Crystal record: Ta4Rh3 (P6/mmm)

This crystal was modelled from Ta4Co3 (P6/mmm) by replacing Co by Rh.

r2SCAN: meta-GGA DFT (our DFT code), gave the structure
PBEsol: plane-wave DFT (our DFT code), relaxed for itself

Computing times, on virtual CPUs of a shared AMD EPYC server
Method | k-points | One run
r2SCAN (our DFT code) | 9×9×7 | 36 s on 1 CPU
PBEsol (our DFT code) | 9×9×7 | 26 s on 1 CPU
TPSS (VASP) | 9×9×7 | not given
MS-PBEl (VASP) | 9×9×7 | not given
HSE06 (our DFT code) | 7×7×6 | 33 s on 6 CPUs
HSE12s+SOC (our DFT code) | 7×7×6 | 1.7 min on 16 CPUs
One run is the wall time to compute the 7-atom cell from scratch, at fixed geometry with those k-points, plus any analysis of its bands, orbitals and charges, which differs between methods.

The resistivity is only the part that phonons cause in a perfect, ordered crystal, by the Boltzmann equation with harmonic phonons and no thermal expansion. In tests, half of 74 compounds measured 1.1 to 2 times r2SCAN's value, or 1.2 to 2.1 times PBEsol's, in part from their defects. A quarter measured more, carbides often several times as much, and a few about a third less than was computed. Spin-orbit coupling is left out, and can matter with Ta: in tests with Ta, W, Re, Ir and Pt, leaving it out put the resistivity 4 to 36% low. The mean over directions is the inverse of the mean conductivity, and is near a polycrystal's value.

The crystal is hexagonal, P6/mmm (No. 191), with a = 5.140 Å, c = 4.942 Å. Its sites are Rh 3g (0, 1/2, 1/2); Ta 2c (1/3, 2/3, 0), 2e (0, 0, 0.248).

Property | Method and value
Formation energy (eV/atom) | r2SCAN gives −0.411, PBEsol gives −0.386
Volume per atom (Å³) | r2SCAN gives 16.15, PBEsol gives 15.91
Resistivity from phonons at 300 K (mean over directions), in μΩ cm | r2SCAN gives 38.3, PBEsol gives 36.0
Bulk modulus (GPa) | PBEsol gives 257

It has no band gap in r2SCAN, and the states at the Fermi level are mainly Ta d and Rh d. It has none in HSE06 or HSE12s+SOC either.

At 0 K, r2SCAN finds no imaginary vibration in a supercell of 189 atoms, though the machine-learned potential PET-OMat-S finds a vibration that is very soft or unstable.